Relaxed structures: MnN

In MnN, one Mn atom in 16 was replaced by Co or Zn. All runs used one cell of 32 atoms, in which the atoms and the lattice relaxed.

MnN (I4/mmm), spin-polarized, relaxed in HSE06:
{"group": "I4/mmm", "cell": {"a": 3.002, "c": 4.183}, "sites": [["Mn", "2a", 0, 0, 0], ["N", "2b", 0, 0, 0.5]]}

Co substituting for Mn in MnN (I4/mmm), 1 in 16, spin-polarized, relaxed in r2SCAN:
{"group": "I4/mmm", "cell": {"a": 8.383, "c": 8.283}, "sites": [["Co", "2a", 0, 0, 0], ["Mn", "2b", 0, 0, 0.5], ["Mn", "4c", 0, 0.5, 0], ["Mn", "8h", 0.2469, 0.2469, 0], ["Mn", "16n", 0, 0.2491, 0.2497], ["N", "4d", 0, 0.5, 0.25], ["N", "4e", 0, 0, 0.2502], ["N", "8f", 0.25, 0.25, 0.25], ["N", "8i", 0, 0.2537, 0], ["N", "8j", 0, 0.2495, 0.5]]}

Co substituting for Mn in MnN (I4/mmm), 1 in 16, spin-polarized, relaxed in PBEsol:
{"group": "I4/mmm", "cell": {"a": 8.181, "c": 8.063}, "sites": [["Co", "2a", 0, 0, 0], ["Mn", "2b", 0, 0, 0.5], ["Mn", "4c", 0, 0.5, 0], ["Mn", "8h", 0.2493, 0.2493, 0], ["Mn", "16n", 0, 0.2487, 0.2488], ["N", "4d", 0, 0.5, 0.25], ["N", "4e", 0, 0, 0.2495], ["N", "8f", 0.25, 0.25, 0.25], ["N", "8i", 0, 0.2487, 0], ["N", "8j", 0, 0.2514, 0.5]]}

Co substituting for Mn in MnN (I4/mmm), 1 in 16, spin-polarized, relaxed in HSE06:
{"group": "I4/mmm", "cell": {"a": 8.492, "c": 8.249}, "sites": [["Co", "2a", 0, 0, 0], ["Mn", "2b", 0, 0, 0.5], ["Mn", "4c", 0, 0.5, 0], ["Mn", "8h", 0.2454, 0.2454, 0], ["Mn", "16n", 0, 0.2486, 0.2497], ["N", "4d", 0, 0.5, 0.25], ["N", "4e", 0, 0, 0.2429], ["N", "8f", 0.25, 0.25, 0.25], ["N", "8i", 0, 0.236, 0], ["N", "8j", 0, 0.2607, 0.5]]}

Zn substituting for Mn in MnN (I4/mmm), 1 in 16, spin-polarized, relaxed in r2SCAN:
{"group": "I4/mmm", "cell": {"a": 8.417, "c": 8.331}, "sites": [["Mn", "2b", 0, 0, 0.5], ["Mn", "4c", 0, 0.5, 0], ["Mn", "8h", 0.2485, 0.2485, 0], ["Mn", "16n", 0, 0.2505, 0.2513], ["N", "4d", 0, 0.5, 0.25], ["N", "4e", 0, 0, 0.2569], ["N", "8f", 0.25, 0.25, 0.25], ["N", "8i", 0, 0.2591, 0], ["N", "8j", 0, 0.2496, 0.5], ["Zn", "2a", 0, 0, 0]]}

Zn substituting for Mn in MnN (I4/mmm), 1 in 16, spin-polarized, relaxed in PBEsol:
{"group": "I4/mmm", "cell": {"a": 8.225, "c": 8.109}, "sites": [["Mn", "2b", 0, 0, 0.5], ["Mn", "4c", 0, 0.5, 0], ["Mn", "8h", 0.2496, 0.2496, 0.5], ["Mn", "16n", 0, 0.2515, 0.2522], ["N", "4d", 0, 0.5, 0.25], ["N", "4e", 0, 0, 0.2577], ["N", "8f", 0.25, 0.25, 0.25], ["N", "8i", 0, 0.258, 0], ["N", "8j", 0, 0.2508, 0.5], ["Zn", "2a", 0, 0, 0]]}

Zn substituting for Mn in MnN (I4/mmm), 1 in 16, spin-polarized, relaxed in HSE06:
{"group": "I4/mmm", "cell": {"a": 8.473, "c": 8.377}, "sites": [["Mn", "2b", 0, 0, 0.5], ["Mn", "4c", 0, 0.5, 0], ["Mn", "8h", 0.2486, 0.2486, 0], ["Mn", "16n", 0, 0.2506, 0.2512], ["N", "4d", 0, 0.5, 0.25], ["N", "4e", 0, 0, 0.2578], ["N", "8f", 0.25, 0.25, 0.25], ["N", "8i", 0, 0.2609, 0], ["N", "8j", 0, 0.2512, 0.5], ["Zn", "2a", 0, 0, 0]]}
